Relaxed structures: ZnSiO3

In ZnSiO3, every O atom was replaced by S or Se. Each began in the structure of ZnSiO3, and the atoms and the lattice relaxed within its symmetry.

ZnSiO3 (R-3), relaxed in rev-vdW-DF2 (VASP):
{"group": "R-3", "cell": {"a": 4.789, "c": 13.853}, "sites": [["O", "18f", 0.0093, 0.3822, 0.928], ["Si", "6c", 0, 0, 0.3399], ["Zn", "6c", 0, 0, 0.131]]}

ZnSiO3 (R-3), relaxed in SCAN+rVV10 (VASP):
{"group": "R-3", "cell": {"a": 4.742, "c": 13.711}, "sites": [["O", "18f", 0.0093, 0.3817, 0.9279], ["Si", "6c", 0, 0, 0.3401], ["Zn", "6c", 0, 0, 0.1326]]}

ZnSiS3 (R-3), relaxed in PBEsol (our DFT code):
{"group": "R-3", "cell": {"a": 5.934, "c": 17.485}, "sites": [["S", "18f", 0.005, 0.3799, 0.9221], ["Si", "6c", 0, 0, 0.3349], ["Zn", "6c", 0, 0, 0.0887]]}

ZnSiS3 (R-3), relaxed in HSE06 (our DFT code):
{"group": "R-3", "cell": {"a": 5.959, "c": 18.651}, "sites": [["S", "18f", 0.0023, 0.6228, 0.9275], ["Si", "6c", 0, 0, 0.334], ["Zn", "6c", 0, 0, 0.0824]]}

ZnSiS3 (R-3), relaxed in LDA (SIESTA) (doubtful: it relaxed to a cell whose proportions differ from the given one's by over 8%):
{"group": "R-3", "cell": {"a": 5.92, "c": 16.293}, "sites": [["S", "18f", 0.0147, 0.6346, 0.9183], ["Si", "6c", 0, 0, 0.3394], ["Zn", "6c", 0, 0, 0.1229]]}

ZnSiSe3 (R-3), relaxed in r2SCAN (our DFT code):
{"group": "R-3", "cell": {"a": 6.322, "c": 19.332}, "sites": [["Se", "18f", 0.0024, 0.3767, 0.9234], ["Si", "6c", 0, 0, 0.3339], ["Zn", "6c", 0, 0, 0.078]]}

ZnSiSe3 (R-3), relaxed in PBEsol (our DFT code):
{"group": "R-3", "cell": {"a": 6.281, "c": 18.696}, "sites": [["Se", "18f", 0.0038, 0.6249, 0.9206], ["Si", "6c", 0, 0, 0.3343], ["Zn", "6c", 0, 0, 0.0798]]}

ZnSiSe3 (R-3), relaxed in rev-vdW-DF2 (VASP):
{"group": "R-3", "cell": {"a": 6.353, "c": 18.672}, "sites": [["Se", "18f", 0.004, 0.6247, 0.9196], ["Si", "6c", 0, 0, 0.3343], ["Zn", "6c", 0, 0, 0.0817]]}

ZnSiSe3 (R-3), relaxed in SCAN+rVV10 (VASP):
{"group": "R-3", "cell": {"a": 6.298, "c": 18.811}, "sites": [["Se", "18f", 0.0032, 0.6258, 0.9216], ["Si", "6c", 0, 0, 0.3341], ["Zn", "6c", 0, 0, 0.08]]}

ZnSiSe3 (R-3), relaxed in HSE06 (our DFT code):
{"group": "R-3", "cell": {"a": 6.308, "c": 20.013}, "sites": [["Se", "18f", 0.0017, 0.6228, 0.9265], ["Si", "6c", 0, 0, 0.3337], ["Zn", "6c", 0, 0, 0.0762]]}

ZnSiSe3 (R-3), relaxed in LDA (SIESTA) (doubtful: it relaxed to a cell whose proportions differ from the given one's by over 8%):
{"group": "R-3", "cell": {"a": 6.287, "c": 17.694}, "sites": [["Se", "18f", 0.0077, 0.3808, 0.9164], ["Si", "6c", 0, 0, 0.3357], ["Zn", "6c", 0, 0, 0.0885]]}
